Relaxed structures: NiAl4

Films of NiAl4 with (110) faces were cut to different thicknesses. Each has the bulk's composition, and bare surfaces. The in-plane lattice was held at the bulk's, and all atoms relaxed.

NiAl4 (I4/mmm), relaxed in SOGGA (VASP):
{"group": "I4/mmm", "cell": {"a": 2.765, "c": 18.784}, "sites": [["Al", "4e", 0, 0, 0.0812], ["Al", "4e", 0, 0, 0.3071], ["Ni", "2b", 0, 0, 0.5]]}

NiAl4 (I4/mmm), relaxed in LDA (CP2K):
{"group": "I4/mmm", "cell": {"a": 2.734, "c": 18.591}, "sites": [["Al", "4e", 0, 0, 0.081], ["Al", "4e", 0, 0, 0.3073], ["Ni", "2b", 0, 0, 0.5]]}

The (110) surface of NiAl4 (I4/mmm), 3.9 Å film, relaxed in r2SCAN (our DFT code):
10
Lattice="3.9076 0 0 -1.9538 9.3891 0 0 0 14.9587" pbc="T T F"
Al 1.954 1.461 6.421
Al 0 7.928 6.421
Al 0 3.511 6.52
Al 1.954 5.878 6.52
Ni 0 0 6.615
Ni 1.954 0 8.344
Al 1.954 3.511 8.439
Al 0 5.878 8.439
Al 0 1.461 8.538
Al 1.954 7.928 8.538

The (110) surface of NiAl4 (I4/mmm), 3.9 Å film, relaxed in PBEsol (our DFT code):
10
Lattice="3.9173 0 0 -1.9587 9.4163 0 0 0 14.9587" pbc="T T F"
Al 1.959 1.454 6.402
Al 0 7.962 6.402
Al 0 3.518 6.507
Al 1.959 5.898 6.507
Ni 0 0 6.626
Ni 1.959 0 8.333
Al 1.959 3.518 8.451
Al 0 5.898 8.451
Al 0 1.454 8.557
Al 1.959 7.962 8.557

The (110) surface of NiAl4 (I4/mmm), 3.9 Å film, relaxed in SOGGA (VASP):
10
Lattice="3.9094 0 0 -1.9547 9.3918 0 0 0 14.9587" pbc="T T F"
Al 1.955 1.467 6.414
Al 0 7.925 6.414
Al 0 3.529 6.504
Al 1.955 5.863 6.504
Ni 0 0 6.626
Ni 1.955 0 8.332
Al 0 1.467 8.544
Al 1.955 3.529 8.455
Al 0 5.863 8.455
Al 1.955 7.925 8.544

The (110) surface of NiAl4 (I4/mmm), 3.9 Å film, relaxed in LDA (CP2K):
10
Lattice="3.8665 0 0 -1.9333 9.2946 0 0 0 14.9587" pbc="T T F"
Al 1.933 1.438 6.408
Al 0 7.857 6.408
Al 0 3.46 6.523
Al 1.933 5.835 6.523
Ni 0 0 6.649
Ni 1.933 0 8.309
Al 1.933 3.46 8.436
Al 0 5.835 8.436
Al 0 1.438 8.551
Al 1.933 7.857 8.551

The (110) surface of NiAl4 (I4/mmm), 5.9 Å film, relaxed in r2SCAN (our DFT code):
15
Lattice="3.9076 0 0 -1.9538 9.3891 0 0 0 16.9175" pbc="T T F"
Al 1.954 1.484 6.427
Al 0 3.625 6.413
Al 1.954 5.764 6.413
Al 0 7.905 6.427
Ni 0 0 6.7
Ni 1.954 0 8.459
Al 0 1.606 8.459
Al 1.954 3.657 8.459
Al 0 5.732 8.459
Al 1.954 7.784 8.459
Ni 0 0 10.218
Al 1.954 1.484 10.491
Al 0 3.625 10.504
Al 1.954 5.764 10.504
Al 0 7.905 10.491

The (110) surface of NiAl4 (I4/mmm), 5.9 Å film, relaxed in PBEsol (our DFT code):
15
Lattice="3.9173 0 0 -1.9587 9.4163 0 0 0 16.9175" pbc="T T F"
Al 1.959 1.475 6.413
Al 0 3.631 6.403
Al 1.959 5.785 6.403
Al 0 7.942 6.413
Ni 0 0 6.701
Ni 1.959 0 8.459
Al 0 1.602 8.459
Al 1.959 3.662 8.459
Al 0 5.754 8.459
Al 1.959 7.814 8.459
Ni 0 0 10.216
Al 1.959 1.475 10.504
Al 0 3.631 10.515
Al 1.959 5.785 10.515
Al 0 7.942 10.504

The (110) surface of NiAl4 (I4/mmm), 5.9 Å film, relaxed in SOGGA (VASP):
15
Lattice="3.9094 0 0 -1.9547 9.3918 0 0 0 16.9175" pbc="T T F"
Al 1.955 1.481 6.422
Al 0 3.624 6.405
Al 1.955 5.768 6.405
Al 0 7.911 6.422
Ni 0 0 6.702
Ni 1.955 0 8.459
Al 0 1.605 8.459
Al 1.955 3.657 8.459
Al 0 5.735 8.459
Al 1.955 7.787 8.459
Ni 0 0 10.215
Al 1.955 1.481 10.495
Al 0 3.624 10.512
Al 1.955 5.768 10.512
Al 0 7.911 10.495

The (110) surface of NiAl4 (I4/mmm), 5.9 Å film, relaxed in LDA (CP2K):
15
Lattice="3.8665 0 0 -1.9333 9.2946 0 0 0 16.9175" pbc="T T F"
Al 1.933 1.46 6.437
Al 0 3.581 6.426
Al 1.933 5.713 6.426
Al 0 7.835 6.437
Ni 0 0 6.747
Ni 1.933 0 8.459
Al 0 1.596 8.459
Al 1.933 3.618 8.459
Al 0 5.676 8.459
Al 1.933 7.699 8.459
Ni 0 0 10.17
Al 1.933 1.46 10.481
Al 0 3.581 10.491
Al 1.933 5.713 10.491
Al 0 7.835 10.481

The (110) surface of NiAl4 (I4/mmm), 7.8 Å film, relaxed in r2SCAN (our DFT code):
20
Lattice="3.9076 0 0 -1.9538 9.3891 0 0 0 18.8762" pbc="T T F"
Al 1.954 1.453 6.436
Al 0 3.57 6.381
Al 1.954 5.819 6.381
Al 0 7.936 6.436
Ni 0 0 6.718
Al 1.954 3.676 8.387
Al 0 5.713 8.387
Ni 1.954 0 8.509
Al 0 1.595 8.47
Al 1.954 7.794 8.47
Ni 0 0 10.367
Al 1.954 1.595 10.406
Al 0 7.794 10.406
Al 0 3.676 10.489
Al 1.954 5.713 10.489
Ni 1.954 0 12.158
Al 0 1.453 12.44
Al 1.954 7.936 12.44
Al 1.954 3.57 12.496
Al 0 5.819 12.496

The (110) surface of NiAl4 (I4/mmm), 7.8 Å film, relaxed in PBEsol (our DFT code):
20
Lattice="3.9173 0 0 -1.9587 9.4163 0 0 0 18.8762" pbc="T T F"
Al 0 3.576 6.343
Al 1.959 5.84 6.343
Al 1.959 1.443 6.406
Al 0 7.974 6.406
Ni 0 0 6.713
Al 1.959 3.681 8.384
Al 0 5.735 8.384
Ni 1.959 0 8.502
Al 0 1.586 8.469
Al 1.959 7.83 8.469
Ni 0 0 10.374
Al 1.959 1.586 10.408
Al 0 7.83 10.408
Al 0 3.681 10.492
Al 1.959 5.735 10.492
Ni 1.959 0 12.164
Al 0 1.443 12.47
Al 1.959 3.576 12.533
Al 0 5.84 12.533
Al 1.959 7.974 12.47

The (110) surface of NiAl4 (I4/mmm), 7.8 Å film, relaxed in SOGGA (VASP):
20
Lattice="3.9094 0 0 -1.9547 9.3918 0 0 0 18.8762" pbc="T T F"
Al 1.955 1.452 6.422
Al 0 3.572 6.359
Al 1.955 5.82 6.359
Al 0 7.94 6.422
Ni 0 0 6.712
Al 1.955 3.671 8.389
Al 0 5.72 8.389
Ni 1.955 0 8.501
Al 0 1.587 8.47
Al 1.955 7.805 8.47
Ni 0 0 10.375
Al 1.955 1.587 10.406
Al 0 7.805 10.406
Al 0 3.671 10.487
Al 1.955 5.72 10.487
Ni 1.955 0 12.164
Al 0 1.452 12.455
Al 1.955 3.572 12.518
Al 0 5.82 12.518
Al 1.955 7.94 12.455

The (110) surface of NiAl4 (I4/mmm), 7.8 Å film, relaxed in LDA (CP2K):
20
Lattice="3.8665 0 0 -1.9333 9.2946 0 0 0 18.8762" pbc="T T F"
Al 1.933 1.428 6.446
Al 0 3.524 6.387
Al 1.933 5.771 6.387
Al 0 7.867 6.446
Ni 0 0 6.769
Al 1.933 3.634 8.397
Al 0 5.661 8.397
Ni 1.933 0 8.519
Al 0 1.574 8.486
Al 1.933 7.721 8.486
Ni 0 0 10.357
Al 1.933 1.574 10.39
Al 0 7.721 10.39
Al 0 3.634 10.479
Al 1.933 5.661 10.479
Ni 1.933 0 12.107
Al 0 1.428 12.43
Al 1.933 7.867 12.43
Al 1.933 3.524 12.489
Al 0 5.771 12.489
